Relaxed structures: Zn6S2Se3Te

One point defect at a time was put into Zn6S2Se3Te: Se-on-S antisite (site 2 of 2); Se vacancy (site 1 of 3); S-on-Se antisite (site 1 of 3). The perfect cell has 36 atoms. Its lattice was held, and the atoms relaxed.

Zn6S2Se3Te (P3m1), relaxed in PBEsol (Quantum ESPRESSO):
{"group": "P3m1", "cell": {"a": 3.968, "c": 19.48}, "sites": [["S", "1a", 0, 0, 0.1206], ["S", "1b", "1/3", "2/3", 0.4642], ["Se", "1a", 0, 0, 0.6243], ["Se", "1b", "1/3", "2/3", 0.7915], ["Se", "1c", "2/3", "1/3", 0.9585], ["Te", "1c", "2/3", "1/3", 0.2897], ["Zn", "1a", 0, 0, 0.0012], ["Zn", "1a", 0, 0, 0.4986], ["Zn", "1b", "1/3", "2/3", 0.3462], ["Zn", "1b", "1/3", "2/3", 0.6665], ["Zn", "1c", "2/3", "1/3", 0.1552], ["Zn", "1c", "2/3", "1/3", 0.8335]]}

A neutral Se-on-S antisite (site 2 of 2) in Zn6S2Se3Te (P3m1), 36-atom cell, relaxed in PBEsol (Quantum ESPRESSO):
{"group": "P31m", "cell": {"a": 6.873, "c": 19.48}, "sites": [["S", "2b", "1/3", "2/3", 0.1202], ["S", "3c", 0, 0.333, 0.465], ["Se", "1a", 0, 0, 0.1211], ["Se", "1a", 0, 0, 0.6245], ["Se", "2b", "1/3", "2/3", 0.6244], ["Se", "3c", 0, 0.3325, 0.7908], ["Se", "3c", 0, 0.6647, 0.9572], ["Te", "3c", 0, 0.6658, 0.291], ["Zn", "1a", 0, 0, 0.4991], ["Zn", "1a", 0, 0, 0.9968], ["Zn", "2b", "1/3", "2/3", 0.0006], ["Zn", "2b", "1/3", "2/3", 0.4989], ["Zn", "3c", 0, 0.3332, 0.3473], ["Zn", "3c", 0, 0.3333, 0.6661], ["Zn", "3c", 0, 0.6546, 0.1569], ["Zn", "3c", 0, 0.6654, 0.8324]]}

A neutral Se vacancy (site 1 of 3) in Zn6S2Se3Te (P3m1), 36-atom cell, relaxed in r2SCAN (VASP):
35
Lattice="-5.9907 3.4587 0 0 6.9174 0 0 0 -19.6176" pbc="T T T"
Zn -2.01 3.003 -19.519
S -3.942 6.777 -17.452
S -0.079 6.777 -17.452
S -2.01 3.361 -17.27
Zn -5.954 5.613 -16.697
Zn -4.057 9.072 -16.697
Zn -2.01 5.707 -16.571
Te -0.004 2.282 -14.012
Te -4.016 9.2 -14.012
Te -2.01 5.736 -13.931
Zn -2.01 8.072 -12.864
Zn -4.028 4.587 -12.845
Zn -5.983 8.045 -12.845
S -2.01 1.2 -10.518
S -4.009 4.654 -10.511
S -0.011 4.654 -10.511
Zn -0.011 0.056 -9.779
Zn -2.01 3.514 -9.786
Zn -4.01 6.973 -9.779
Se -2.01 3.539 -7.302
Se -5.975 3.56 -7.292
Se -4.036 7.019 -7.292
Zn -2.01 1.216 -6.468
Zn -3.966 4.728 -6.403
Zn -0.055 4.728 -6.403
Se -2.01 1.235 -4.008
Se -3.912 4.807 -3.922
Se -0.109 4.807 -3.922
Zn -3.999 2.442 -3.271
Zn -0.022 2.442 -3.271
Zn -2.01 6.02 -2.664
Se -5.909 5.699 -0.825
Se -4.103 9.158 -0.825
Zn -3.527 6.755 -0.259
Zn -0.493 6.755 -0.259

A neutral Se vacancy (site 1 of 3) in Zn6S2Se3Te (P3m1), 36-atom cell, relaxed in PBEsol (Quantum ESPRESSO):
35
Lattice="-5.9523 3.4365 0 0 6.8731 0 0 0 -19.4804" pbc="T T T"
Zn -1.997 2.999 -19.396
S -3.916 6.746 -17.336
S -0.079 6.746 -17.336
S -1.997 3.358 -17.15
Zn -5.919 5.597 -16.6
Zn -4.028 9.033 -16.6
Zn -1.997 5.685 -16.457
Te -0.003 2.261 -13.929
Te -3.991 9.134 -13.929
Te -1.997 5.698 -13.835
Zn -4.003 4.546 -12.754
Zn -5.945 7.983 -12.754
Zn -1.997 8.021 -12.766
S -1.997 1.173 -10.439
S -3.983 4.604 -10.436
S -0.012 4.604 -10.436
Zn -0.008 0.031 -9.716
Zn -1.997 3.466 -9.718
Zn -3.986 6.904 -9.716
Se -5.931 3.538 -7.241
Se -1.997 3.509 -7.246
Se -4.016 6.974 -7.241
Zn -1.997 1.196 -6.419
Zn -3.935 4.703 -6.354
Zn -0.06 4.703 -6.354
Se -1.997 1.225 -3.969
Se -3.877 4.795 -3.885
Se -0.118 4.795 -3.885
Zn -3.973 2.442 -3.251
Zn -0.022 2.442 -3.251
Zn -1.997 5.991 -2.605
Se -5.859 5.659 -0.818
Se -4.088 9.096 -0.818
Zn -3.501 6.71 -0.256
Zn -0.494 6.71 -0.256

A neutral S-on-Se antisite (site 1 of 3) in Zn6S2Se3Te (P3m1), 36-atom cell, relaxed in r2SCAN (VASP):
{"group": "P31m", "cell": {"a": 6.917, "c": 19.618}, "sites": [["S", "1a", 0, 0, 0.0412], ["S", "3c", 0, 0.3316, 0.8811], ["S", "3c", 0, 0.6666, 0.5362], ["Se", "2b", "1/3", "2/3", 0.0414], ["Se", "3c", 0, 0.334, 0.375], ["Se", "3c", 0, 0.6691, 0.2072], ["Te", "1a", 0, 0, 0.7101], ["Te", "2b", "1/3", "2/3", 0.7107], ["Zn", "1a", 0, 0, 0.1613], ["Zn", "1a", 0, 0, 0.8446], ["Zn", "2b", "1/3", "2/3", 0.1664], ["Zn", "2b", "1/3", "2/3", 0.8456], ["Zn", "3c", 0, 0.3229, 0.0008], ["Zn", "3c", 0, 0.3334, 0.5009], ["Zn", "3c", 0, 0.6664, 0.6545], ["Zn", "3c", 0, 0.6677, 0.3325]]}

A neutral S-on-Se antisite (site 1 of 3) in Zn6S2Se3Te (P3m1), 36-atom cell, relaxed in PBEsol (Quantum ESPRESSO):
{"group": "P31m", "cell": {"a": 6.873, "c": 19.48}, "sites": [["S", "1a", 0, 0, 0.9587], ["S", "3c", 0, 0.3312, 0.119], ["S", "3c", 0, 0.6665, 0.4641], ["Se", "2b", "1/3", "2/3", 0.9589], ["Se", "3c", 0, 0.3342, 0.625], ["Se", "3c", 0, 0.6689, 0.7929], ["Te", "1a", 0, 0, 0.29], ["Te", "2b", "1/3", "2/3", 0.2884], ["Zn", "1a", 0, 0, 0.1556], ["Zn", "1a", 0, 0, 0.8385], ["Zn", "2b", "1/3", "2/3", 0.1532], ["Zn", "2b", "1/3", "2/3", 0.834], ["Zn", "3c", 0, 0.3218, 0.9993], ["Zn", "3c", 0, 0.3334, 0.4989], ["Zn", "3c", 0, 0.6654, 0.3458], ["Zn", "3c", 0, 0.668, 0.6676]]}
